Relaxed structures: InAl2As3

Films of InAl2As3 were cut with (100) or (110) faces. Each has the bulk's composition, and bare surfaces. Indices refer to the conventional cell of the ordered crystal (Cmc21). On the hexagonal axes of the simpler crystal in which Al and In aren't told apart, (100) is of the type {11-20} and (110) is of the type {11-20}. The in-plane lattice was held at the bulk's, and all atoms relaxed.

The (100) surface of InAl2As3 (Cmc21), 12.3 Å film, relaxed in HSE06:
24
Lattice="7.1085 0 0 0 6.7411 0 0 0 23.4536" pbc="T T F"
As 2.324 2.469 6.283
As 4.785 5.839 6.283
Al 2.814 0.236 7.04
Al 4.294 3.607 7.04
In 1.255 3.306 8.556
In 5.854 6.676 8.556
As 5.809 2.594 8.656
As 1.3 5.964 8.656
As 2.427 2.424 10.782
Al 4.728 3.316 10.758
As 4.682 5.795 10.782
Al 2.381 6.687 10.758
As 5.981 2.424 12.671
Al 1.173 3.316 12.695
As 1.127 5.795 12.671
Al 5.935 6.687 12.695
As 2.255 2.594 14.797
As 4.854 5.964 14.797
In 4.809 3.306 14.898
In 2.3 6.676 14.898
Al 6.368 0.236 16.413
Al 0.74 3.607 16.413
As 5.878 2.469 17.17
As 1.231 5.839 17.17

The (100) surface of InAl2As3 (Cmc21), 12.3 Å film, relaxed in PBEsol:
24
Lattice="7.0906 0 0 0 6.7289 0 0 0 23.4536" pbc="T T F"
As 2.306 2.47 6.286
As 4.785 5.834 6.286
Al 2.823 0.249 7.072
Al 4.267 3.614 7.072
In 1.259 3.298 8.565
In 5.832 6.662 8.565
As 5.801 2.585 8.662
As 1.29 5.949 8.662
As 2.424 2.413 10.781
Al 4.721 3.304 10.76
As 4.667 5.778 10.781
Al 2.37 6.669 10.76
As 5.969 2.413 12.672
Al 1.176 3.304 12.694
As 1.122 5.778 12.672
Al 5.915 6.669 12.694
As 2.255 2.585 14.792
As 4.835 5.949 14.792
In 4.804 3.298 14.888
In 2.287 6.662 14.888
Al 6.369 0.249 16.382
Al 0.722 3.614 16.382
As 5.851 2.47 17.168
As 1.239 5.834 17.168

The (100) surface of InAl2As3 (Cmc21), 12.3 Å film, relaxed in r2SCAN:
24
Lattice="7.103 0 0 0 6.7418 0 0 0 23.4536" pbc="T T F"
As 2.324 2.467 6.289
As 4.779 5.837 6.289
Al 2.807 0.233 7.033
Al 4.296 3.604 7.033
In 1.254 3.308 8.561
In 5.849 6.679 8.561
As 5.802 2.597 8.655
As 1.301 5.968 8.655
As 2.428 2.423 10.789
Al 4.725 3.318 10.758
As 4.675 5.794 10.789
Al 2.378 6.689 10.758
As 5.979 2.423 12.664
Al 1.173 3.318 12.696
As 1.124 5.794 12.664
Al 5.93 6.689 12.696
As 2.25 2.597 14.799
As 4.853 5.968 14.799
In 4.806 3.308 14.892
In 2.297 6.679 14.892
Al 6.359 0.233 16.421
Al 0.744 3.604 16.421
As 5.875 2.467 17.164
As 1.228 5.837 17.164

The (110) surface of InAl2As3 (Cmc21), 12.3 Å film, relaxed in HSE06:
24
Lattice="6.7411 0 0 0 7.1057 0 0 0 23.2361" pbc="T T F"
As 2.471 2.119 6.308
As 6.067 4.804 6.354
Al 0.245 2.684 7.021
In 3.602 4.343 6.991
As 5.782 1.096 8.416
Al 3.285 1.191 8.43
Al 6.68 5.889 8.469
As 2.421 5.995 8.667
As 2.584 2.434 10.456
As 5.789 4.867 10.548
In 6.677 2.368 10.588
Al 3.31 4.785 10.632
In 3.306 1.176 12.648
Al 6.681 5.864 12.604
As 2.419 5.783 12.688
As 5.955 1.11 12.78
As 5.791 4.655 14.569
As 2.412 2.448 14.82
Al 6.656 2.353 14.806
Al 3.31 4.76 14.767
Al 3.615 0.86 16.215
In 0.232 6.306 16.245
As 5.841 1.425 16.928
As 2.696 5.846 16.882

The (110) surface of InAl2As3 (Cmc21), 12.3 Å film, relaxed in PBEsol:
24
Lattice="6.7289 0 0 0 7.0877 0 0 0 23.2361" pbc="T T F"
As 2.474 2.112 6.311
As 6.058 4.796 6.354
In 3.608 4.32 7.036
Al 0.258 2.69 7.06
As 5.768 1.085 8.42
Al 3.278 1.193 8.437
Al 6.665 5.865 8.475
As 2.411 5.984 8.678
As 2.572 2.431 10.457
As 5.775 4.847 10.548
In 6.657 2.354 10.587
Al 3.301 4.777 10.638
In 3.293 1.181 12.649
Al 6.665 5.846 12.598
As 2.41 5.775 12.688
As 5.937 1.104 12.779
As 5.775 4.638 14.558
Al 6.642 2.342 14.799
As 2.404 2.45 14.816
Al 3.301 4.758 14.761
Al 3.623 0.845 16.176
In 0.244 6.303 16.2
As 5.838 1.423 16.925
As 2.693 5.827 16.882

The (110) surface of InAl2As3 (Cmc21), 12.3 Å film, relaxed in r2SCAN:
24
Lattice="6.7418 0 0 0 7.1005 0 0 0 23.2361" pbc="T T F"
As 2.468 2.117 6.315
As 6.069 4.8 6.36
Al 0.24 2.677 7.012
In 3.6 4.345 6.987
As 5.781 1.095 8.411
Al 3.288 1.188 8.433
Al 6.683 5.888 8.472
As 2.419 5.993 8.671
As 2.589 2.434 10.456
As 5.789 4.867 10.55
In 6.68 2.367 10.587
Al 3.313 4.783 10.633
In 3.309 1.174 12.649
Al 6.684 5.859 12.603
As 2.418 5.774 12.686
As 5.959 1.107 12.78
As 5.79 4.649 14.565
As 2.411 2.446 14.825
Al 6.659 2.354 14.803
Al 3.312 4.754 14.764
Al 3.611 0.864 16.224
In 0.229 6.297 16.249
As 5.839 1.425 16.921
As 2.698 5.842 16.876
